Relaxed structures: Sn2GeSi

Hydrostatic pressure was applied to Sn2GeSi. The atoms and the lattice relaxed at each pressure.

Sn2GeSi (P-4m2), relaxed in PBE+D3 (VASP):
{"group": "P-4m2", "cell": {"a": 4.335, "c": 6.114}, "sites": [["Ge", "1d", 0, 0, 0.5], ["Si", "1b", 0.5, 0.5, 0], ["Sn", "2g", 0, 0.5, 0.7548]]}

Sn2GeSi (P-4m2), relaxed in r2SCAN+SOC (VASP):
{"group": "P-4m2", "cell": {"a": 4.299, "c": 6.068}, "sites": [["Ge", "1d", 0, 0, 0.5], ["Si", "1b", 0.5, 0.5, 0], ["Sn", "2g", 0, 0.5, 0.7538]]}

Sn2GeSi (P-4m2), at 1.5 GPa, relaxed in PBEsol (GPAW):
{"group": "P-4m2", "cell": {"a": 4.246, "c": 5.988}, "sites": [["Ge", "1d", 0, 0, 0.5], ["Si", "1b", 0.5, 0.5, 0], ["Sn", "2g", 0, 0.5, 0.7544]]}

Sn2GeSi (P-4m2), at 1.5 GPa, relaxed in PBE+D3 (VASP):
{"group": "P-4m2", "cell": {"a": 4.296, "c": 6.059}, "sites": [["Ge", "1d", 0, 0, 0.5], ["Si", "1b", 0.5, 0.5, 0], ["Sn", "2g", 0, 0.5, 0.7548]]}

Sn2GeSi (P-4m2), at 1.5 GPa, relaxed in r2SCAN+SOC (VASP):
{"group": "P-4m2", "cell": {"a": 4.266, "c": 6.02}, "sites": [["Ge", "1d", 0, 0, 0.5], ["Si", "1b", 0.5, 0.5, 0], ["Sn", "2g", 0, 0.5, 0.7538]]}

Sn2GeSi (P-4m2), at 1.5 GPa, relaxed in LDA (CP2K):
{"group": "P-4m2", "cell": {"a": 4.189, "c": 5.909}, "sites": [["Ge", "1d", 0, 0, 0.5], ["Si", "1b", 0.5, 0.5, 0], ["Sn", "2g", 0, 0.5, 0.7538]]}

Sn2GeSi (P-4m2), at 3 GPa, relaxed in PBEsol (GPAW):
{"group": "P-4m2", "cell": {"a": 4.215, "c": 5.944}, "sites": [["Ge", "1d", 0, 0, 0.5], ["Si", "1b", 0.5, 0.5, 0], ["Sn", "2g", 0, 0.5, 0.7544]]}

Sn2GeSi (P-4m2), at 3 GPa, relaxed in PBE+D3 (VASP):
{"group": "P-4m2", "cell": {"a": 4.26, "c": 6.009}, "sites": [["Ge", "1d", 0, 0, 0.5], ["Si", "1b", 0.5, 0.5, 0], ["Sn", "2g", 0, 0.5, 0.7548]]}

Sn2GeSi (P-4m2), at 3 GPa, relaxed in r2SCAN+SOC (VASP):
{"group": "P-4m2", "cell": {"a": 4.235, "c": 5.978}, "sites": [["Ge", "1d", 0, 0, 0.5], ["Si", "1b", 0.5, 0.5, 0], ["Sn", "2g", 0, 0.5, 0.7538]]}

Sn2GeSi (P-4m2), at 3 GPa, relaxed in LDA (CP2K):
{"group": "P-4m2", "cell": {"a": 4.159, "c": 5.867}, "sites": [["Ge", "1d", 0, 0, 0.5], ["Si", "1b", 0.5, 0.5, 0], ["Sn", "2g", 0, 0.5, 0.7538]]}

Sn2GeSi (P-4m2), at 4.5 GPa, relaxed in PBEsol (GPAW):
{"group": "P-4m2", "cell": {"a": 4.187, "c": 5.904}, "sites": [["Ge", "1d", 0, 0, 0.5], ["Si", "1b", 0.5, 0.5, 0], ["Sn", "2g", 0, 0.5, 0.7544]]}

Sn2GeSi (P-4m2), at 4.5 GPa, relaxed in PBE+D3 (VASP):
{"group": "P-4m2", "cell": {"a": 4.23, "c": 5.966}, "sites": [["Ge", "1d", 0, 0, 0.5], ["Si", "1b", 0.5, 0.5, 0], ["Sn", "2g", 0, 0.5, 0.7548]]}

Sn2GeSi (P-4m2), at 4.5 GPa, relaxed in r2SCAN+SOC (VASP):
{"group": "P-4m2", "cell": {"a": 4.208, "c": 5.939}, "sites": [["Ge", "1d", 0, 0, 0.5], ["Si", "1b", 0.5, 0.5, 0], ["Sn", "2g", 0, 0.5, 0.7538]]}

Sn2GeSi (P-4m2), at 4.5 GPa, relaxed in LDA (CP2K):
{"group": "P-4m2", "cell": {"a": 4.133, "c": 5.829}, "sites": [["Ge", "1d", 0, 0, 0.5], ["Si", "1b", 0.5, 0.5, 0], ["Sn", "2g", 0, 0.5, 0.7537]]}

Sn2GeSi (P-4m2), at 6 GPa, relaxed in PBEsol (GPAW):
{"group": "P-4m2", "cell": {"a": 4.162, "c": 5.868}, "sites": [["Ge", "1d", 0, 0, 0.5], ["Si", "1b", 0.5, 0.5, 0], ["Sn", "2g", 0, 0.5, 0.7544]]}

Sn2GeSi (P-4m2), at 6 GPa, relaxed in PBE+D3 (VASP):
{"group": "P-4m2", "cell": {"a": 4.203, "c": 5.927}, "sites": [["Ge", "1d", 0, 0, 0.5], ["Si", "1b", 0.5, 0.5, 0], ["Sn", "2g", 0, 0.5, 0.7548]]}

Sn2GeSi (P-4m2), at 6 GPa, relaxed in r2SCAN+SOC (VASP):
{"group": "P-4m2", "cell": {"a": 4.183, "c": 5.904}, "sites": [["Ge", "1d", 0, 0, 0.5], ["Si", "1b", 0.5, 0.5, 0], ["Sn", "2g", 0, 0.5, 0.7538]]}

Sn2GeSi (P-4m2), at 6 GPa, relaxed in LDA (CP2K):
{"group": "P-4m2", "cell": {"a": 4.109, "c": 5.795}, "sites": [["Ge", "1d", 0, 0, 0.5], ["Si", "1b", 0.5, 0.5, 0], ["Sn", "2g", 0, 0.5, 0.7537]]}
